Relaxed structures: Ta3Mo4

The outermost plane of Mo on both faces of a (001) film of Ta3Mo4 was replaced by Nb or W. The film has 7 atoms in its cell. They relaxed, at the in-plane lattice that an earlier step gave it.

A (001) film of Ta3Mo4, about 11 Å thick ({100} on the underlying cubic axes), relaxed in PBEsol (GPAW):
7
Lattice="3.1792 0 0 0 3.1792 0 0 0 22.6792" pbc="T T F"
Mo 0 0 6.647
Ta 1.59 1.59 8.109
Mo 0 0 9.731
Ta 1.59 1.59 11.34
Mo 0 0 12.949
Ta 1.59 1.59 14.57
Mo 0 0 16.032

A (001) film of Ta3Mo4, about 11 Å thick ({100} on the underlying cubic axes), relaxed in r2SCAN (VASP):
7
Lattice="3.1792 0 0 0 3.1792 0 0 0 22.6792" pbc="T T F"
Mo 0 0 6.572
Ta 1.59 1.59 8.066
Mo 0 0 9.708
Ta 1.59 1.59 11.34
Mo 0 0 12.971
Ta 1.59 1.59 14.613
Mo 0 0 16.107

A (001) film of Ta3Mo4, about 11 Å thick ({100} on the underlying cubic axes), relaxed in MS-PBEl (VASP):
7
Lattice="3.1792 0 0 0 3.1792 0 0 0 22.6792" pbc="T T F"
Mo 0 0 6.615
Ta 1.59 1.59 8.091
Mo 0 0 9.72
Ta 1.59 1.59 11.34
Mo 0 0 12.959
Ta 1.59 1.59 14.588
Mo 0 0 16.065

A (001) film of Ta3Mo4, about 11 Å thick ({100} on the underlying cubic axes), with Nb for the outermost Mo, relaxed in PBEsol (GPAW):
7
Lattice="3.1792 0 0 0 3.1792 0 0 0 22.3648" pbc="T T F"
Nb 0 0 6.31
Ta 1.59 1.59 7.985
Mo 0 0 9.552
Ta 1.59 1.59 11.182
Mo 0 0 12.813
Ta 1.59 1.59 14.38
Nb 0 0 16.055

A (001) film of Ta3Mo4, about 11 Å thick ({100} on the underlying cubic axes), with Nb for the outermost Mo, relaxed in r2SCAN (VASP):
7
Lattice="3.1792 0 0 0 3.1792 0 0 0 22.3648" pbc="T T F"
Nb 0 0 6.215
Ta 1.59 1.59 7.942
Mo 0 0 9.526
Ta 1.59 1.59 11.182
Mo 0 0 12.839
Ta 1.59 1.59 14.423
Nb 0 0 16.15

A (001) film of Ta3Mo4, about 11 Å thick ({100} on the underlying cubic axes), with Nb for the outermost Mo, relaxed in MS-PBEl (VASP):
7
Lattice="3.1792 0 0 0 3.1792 0 0 0 22.3648" pbc="T T F"
Nb 0 0 6.273
Ta 1.59 1.59 7.969
Mo 0 0 9.541
Ta 1.59 1.59 11.182
Mo 0 0 12.823
Ta 1.59 1.59 14.396
Nb 0 0 16.091

A (001) film of Ta3Mo4, about 11 Å thick ({100} on the underlying cubic axes), with W for the outermost Mo, relaxed in PBEsol (GPAW):
7
Lattice="3.1792 0 0 0 3.1792 0 0 0 22.3648" pbc="T T F"
W 0 0 6.486
Ta 1.59 1.59 7.953
Mo 0 0 9.577
Ta 1.59 1.59 11.182
Mo 0 0 12.788
Ta 1.59 1.59 14.412
W 0 0 15.879

A (001) film of Ta3Mo4, about 11 Å thick ({100} on the underlying cubic axes), with W for the outermost Mo, relaxed in r2SCAN (VASP):
7
Lattice="3.1792 0 0 0 3.1792 0 0 0 22.3648" pbc="T T F"
W 0 0 6.418
Ta 1.59 1.59 7.908
Mo 0 0 9.553
Ta 1.59 1.59 11.182
Mo 0 0 12.812
Ta 1.59 1.59 14.457
W 0 0 15.947

A (001) film of Ta3Mo4, about 11 Å thick ({100} on the underlying cubic axes), with W for the outermost Mo, relaxed in MS-PBEl (VASP):
7
Lattice="3.1792 0 0 0 3.1792 0 0 0 22.3648" pbc="T T F"
W 0 0 6.463
Ta 1.59 1.59 7.934
Mo 0 0 9.565
Ta 1.59 1.59 11.182
Mo 0 0 12.8
Ta 1.59 1.59 14.431
W 0 0 15.902
